Be2TiGeO6 (R3)

This crystal was built from Mg2TiGeO6 (R3; itself made from MgTiO3 by substitution) by replacing Mg by Be.

Method
PBE: plane-wave DFT (VASP), gave the structure
mBJ: DFT with a model potential (VASP), at the PBE geometry
PBEsol+U: local-orbital DFT (SIESTA; U = 2.5 eV on Ti 3d), at the PBE geometry

Computing times, on virtual CPUs of a shared server
Method | k-points | One run
PBE (VASP) | 6×6×6 | not given
PBEsol+U (SIESTA) | 6×6×6 | 1.8 min on 2 CPUs
mBJ (VASP) | 6×6×6 | not given
One run is the wall time to compute the 10-atom cell from scratch, at fixed geometry with those k-points, plus any analysis of its bands, orbitals and charges, which differs between methods.

A machine-learned potential finds that this structure, once disturbed, distorts and gains at least 105 meV per atom.

Structure
The crystal is trigonal (R3). Its primitive cell in POSCAR format:
Be2TiGeO6
1.0
2.4222 1.3985 4.8825
-2.4222 1.3985 4.8825
0 -2.7969 4.8825
O Be Ti Ge
6 2 1 1
Direct
0.5726 0.2471 0.9011
0.9011 0.5726 0.2471
0.2471 0.9011 0.5726
0.4416 0.7461 0.0934
0.7461 0.0934 0.4416
0.0934 0.4416 0.7461
0.5906 0.5906 0.5906
0.4084 0.4084 0.4084
0.1544 0.1544 0.1544
0.8447 0.8447 0.8447

Ti has 6 O at 1.90 to 2.06 Å; Be has 3 O at 1.60 to 1.61 Å; Ge has 6 O at 1.87 to 2.01 Å.

Properties
Property | Method and value
Band gap (eV) | PBE gives 3.05, mBJ gives 4.14, PBEsol+U gives 3.29
Formation energy (eV/atom) | PBE gives −2.276
Volume per atom (Å³) | PBE gives 9.92
Mean static permittivity | PBE gives 17.2
Harmonic-mean hole mass (m_e) | PBEsol+U gives 2.51

In PBE the gap is indirect; the valence edge is mainly O p; the conduction edge is mainly Ti d.

Stability
At 0 K, PBE finds no imaginary vibration at the zone centre.